Computed properties of ZnGa2S2TeSe (P1)

This crystal was modelled from ZnGa2S2Te2 (P1) by replacing 50% of the Te by Se in an ordered pattern.

Method
Structure relaxed by PBEsol in the program GPAW. Relaxed separately: the hybrid HSE06 (VASP) and the machine-learned potential PET-OMat-S.

Computing times, on virtual CPUs of a shared Intel Xeon server
Method | k-points | One run
PBEsol (GPAW) | 5×5×4 | 2 min on 2 CPUs
r2SCAN (GPAW) | 5×5×4 | 2.7 min on 4 CPUs
TASK (VASP) | 5×5×4 | not given
DD-RSH-CAM (VASP) | 3×3×3 | not given
HSE06 (VASP) | 3×3×3 | not given
PET-OMat-S | n/a | under 1 s on 1 CPU
One run is the wall time to compute the 7-atom cell from scratch, at fixed geometry with those k-points, plus any analysis of its bands, orbitals and charges, which differs between methods. One run of DD-RSH-CAM (VASP) leaves out the run for its permittivity. Semilocal runs correct the energies, forces and stresses of HSE06 (VASP) for a coarse k-mesh, and a single run's time leaves them out.

Spin-orbit coupling is left out of the properties listed below, though the crystal holds Te. The formation energy's elemental references include the S8 molecule. The HSE06 k-mesh is coarse, which can put its gap about 0.05 eV off.

Structure
The crystal is triclinic (P1). Its primitive cell in POSCAR format:
ZnGa2S2TeSe
1.0
5.4902 -0.0557 0.0315
-0.0733 5.5344 -0.0313
-2.6185 -2.5577 5.4512
S Zn Ga Se Te
2 1 2 1 1
Direct
0.3847 0.9065 0.2409
0.6281 0.652 0.7381
0.0048 0.0078 0.9919
0.2726 0.7887 0.5012
0.4932 0.5399 0.9894
0.1095 0.1601 0.725
0.8617 0.3915 0.2815

Properties
Property | PBEsol | HSE06 | PET-OMat-S
Band gap (eV) | 1.44 | 2.47 | n/a
Formation energy (eV/atom) | −0.596 | −0.718 | −0.604
Volume per atom (Å³) | 23.66 | 24.45 | 25.03
Bulk modulus (GPa) | 43 | n/a | 38
Harmonic-mean electron mass (m_e) | 0.161 | 0.196 | n/a

In PBEsol the gap is direct; the valence edge is mainly Te p and S p. TASK in the program VASP disagrees on the harmonic-mean electron mass, giving 0.310 m_e.

Stability
At 0 K, PBEsol finds no imaginary vibration at the zone centre. Its PBEsol energy of mixing from ZnGa2S2Te2 and ZnGa2S2Se2 in the P1 structure is +4 meV/atom.